Relaxed structures: MgCdSTe

In MgCdSTe, every Mg atom was replaced by Hg or Pb. Each began in the structure of MgCdSTe, and the atoms and the lattice relaxed within its symmetry.

MgCdSTe (R3m), relaxed in r2SCAN (VASP):
{"group": "R3m", "cell": {"a": 4.335, "c": 42.71}, "sites": [["Cd", "3a", 0, 0, 0.0039], ["Cd", "3a", 0, 0, 0.7472], ["Mg", "3a", 0, 0, 0.2442], ["Mg", "3a", 0, 0, 0.5057], ["S", "3a", 0, 0, 0.0633], ["S", "3a", 0, 0, 0.5629], ["Te", "3a", 0, 0, 0.3094], ["Te", "3a", 0, 0, 0.8135]]}

MgCdSTe (R3m), relaxed in PBEsol (VASP):
{"group": "R3m", "cell": {"a": 4.308, "c": 42.448}, "sites": [["Cd", "3a", 0, 0, 0.004], ["Cd", "3a", 0, 0, 0.7468], ["Mg", "3a", 0, 0, 0.2443], ["Mg", "3a", 0, 0, 0.5057], ["S", "3a", 0, 0, 0.0633], ["S", "3a", 0, 0, 0.5632], ["Te", "3a", 0, 0, 0.3098], ["Te", "3a", 0, 0, 0.813]]}

MgCdSTe (R3m), relaxed in MS1 (VASP):
{"group": "R3m", "cell": {"a": 4.346, "c": 42.827}, "sites": [["Cd", "3a", 0, 0, 0.2527], ["Cd", "3a", 0, 0, 0.9965], ["Mg", "3a", 0, 0, 0.4944], ["Mg", "3a", 0, 0, 0.7555], ["S", "3a", 0, 0, 0.4371], ["S", "3a", 0, 0, 0.937], ["Te", "3a", 0, 0, 0.1867], ["Te", "3a", 0, 0, 0.6901]]}

MgCdSTe (R3m), relaxed in SCAN (VASP):
{"group": "R3m", "cell": {"a": 4.324, "c": 42.583}, "sites": [["Cd", "3a", 0, 0, 0.2531], ["Cd", "3a", 0, 0, 0.9962], ["Mg", "3a", 0, 0, 0.4943], ["Mg", "3a", 0, 0, 0.7557], ["S", "3a", 0, 0, 0.437], ["S", "3a", 0, 0, 0.9368], ["Te", "3a", 0, 0, 0.1867], ["Te", "3a", 0, 0, 0.6903]]}

MgCdSTe (R3m), relaxed in LDA (SIESTA):
{"group": "R3m", "cell": {"a": 4.277, "c": 42.122}, "sites": [["Cd", "3a", 0, 0, 0.0044], ["Cd", "3a", 0, 0, 0.7463], ["Mg", "3a", 0, 0, 0.2445], ["Mg", "3a", 0, 0, 0.5053], ["S", "3a", 0, 0, 0.0635], ["S", "3a", 0, 0, 0.5632], ["Te", "3a", 0, 0, 0.3102], ["Te", "3a", 0, 0, 0.8125]]}

HgCdSTe (R3m), relaxed in r2SCAN (VASP):
{"group": "R3m", "cell": {"a": 4.412, "c": 43.342}, "sites": [["Cd", "3a", 0, 0, 0.0045], ["Cd", "3a", 0, 0, 0.7457], ["Hg", "3a", 0, 0, 0.2465], ["Hg", "3a", 0, 0, 0.5041], ["S", "3a", 0, 0, 0.0631], ["S", "3a", 0, 0, 0.5629], ["Te", "3a", 0, 0, 0.312], ["Te", "3a", 0, 0, 0.8112]]}

HgCdSTe (R3m), relaxed in PBEsol (VASP):
{"group": "R3m", "cell": {"a": 4.368, "c": 43.008}, "sites": [["Cd", "3a", 0, 0, 0.0046], ["Cd", "3a", 0, 0, 0.7455], ["Hg", "3a", 0, 0, 0.2464], ["Hg", "3a", 0, 0, 0.5044], ["S", "3a", 0, 0, 0.0632], ["S", "3a", 0, 0, 0.563], ["Te", "3a", 0, 0, 0.3119], ["Te", "3a", 0, 0, 0.8111]]}

HgCdSTe (R3m), relaxed in LDA (SIESTA):
{"group": "R3m", "cell": {"a": 4.315, "c": 42.684}, "sites": [["Cd", "3a", 0, 0, 0.0051], ["Cd", "3a", 0, 0, 0.7451], ["Hg", "3a", 0, 0, 0.2461], ["Hg", "3a", 0, 0, 0.5047], ["S", "3a", 0, 0, 0.0634], ["S", "3a", 0, 0, 0.5632], ["Te", "3a", 0, 0, 0.3117], ["Te", "3a", 0, 0, 0.8106]]}

PbCdSTe (R3m), unstable to distortion according to a learned potential, relaxed in r2SCAN (VASP):
{"group": "R3m", "cell": {"a": 4.417, "c": 49.529}, "sites": [["Cd", "3a", 0, 0, 0.0102], ["Cd", "3a", 0, 0, 0.7404], ["Pb", "3a", 0, 0, 0.2533], ["Pb", "3a", 0, 0, 0.5], ["S", "3a", 0, 0, 0.0628], ["S", "3a", 0, 0, 0.5624], ["Te", "3a", 0, 0, 0.3213], ["Te", "3a", 0, 0, 0.7995]]}

PbCdSTe (R3m), unstable to distortion according to a learned potential, relaxed in PBEsol (VASP):
{"group": "R3m", "cell": {"a": 4.377, "c": 48.866}, "sites": [["Cd", "3a", 0, 0, 0.0102], ["Cd", "3a", 0, 0, 0.7405], ["Pb", "3a", 0, 0, 0.2534], ["Pb", "3a", 0, 0, 0.5005], ["S", "3a", 0, 0, 0.0628], ["S", "3a", 0, 0, 0.5622], ["Te", "3a", 0, 0, 0.3208], ["Te", "3a", 0, 0, 0.7996]]}

PbCdSTe (R3m), unstable to distortion according to a learned potential, relaxed in MS1 (VASP):
{"group": "R3m", "cell": {"a": 4.433, "c": 49.358}, "sites": [["Cd", "3a", 0, 0, 0.0095], ["Cd", "3a", 0, 0, 0.7407], ["Pb", "3a", 0, 0, 0.2533], ["Pb", "3a", 0, 0, 0.5001], ["S", "3a", 0, 0, 0.0626], ["S", "3a", 0, 0, 0.5626], ["Te", "3a", 0, 0, 0.3213], ["Te", "3a", 0, 0, 0.8]]}

PbCdSTe (R3m), unstable to distortion according to a learned potential, relaxed in SCAN (VASP):
{"group": "R3m", "cell": {"a": 4.393, "c": 49.405}, "sites": [["Cd", "3a", 0, 0, 0.0106], ["Cd", "3a", 0, 0, 0.7403], ["Pb", "3a", 0, 0, 0.2533], ["Pb", "3a", 0, 0, 0.5], ["S", "3a", 0, 0, 0.063], ["S", "3a", 0, 0, 0.5622], ["Te", "3a", 0, 0, 0.3214], ["Te", "3a", 0, 0, 0.7993]]}

PbCdSTe (R3m), unstable to distortion according to a learned potential, relaxed in LDA (SIESTA):
{"group": "R3m", "cell": {"a": 4.333, "c": 48.487}, "sites": [["Cd", "3a", 0, 0, 0.2599], ["Cd", "3a", 0, 0, 0.9894], ["Pb", "3a", 0, 0, 0.4993], ["Pb", "3a", 0, 0, 0.7462], ["S", "3a", 0, 0, 0.4382], ["S", "3a", 0, 0, 0.9372], ["Te", "3a", 0, 0, 0.2008], ["Te", "3a", 0, 0, 0.6791]]}
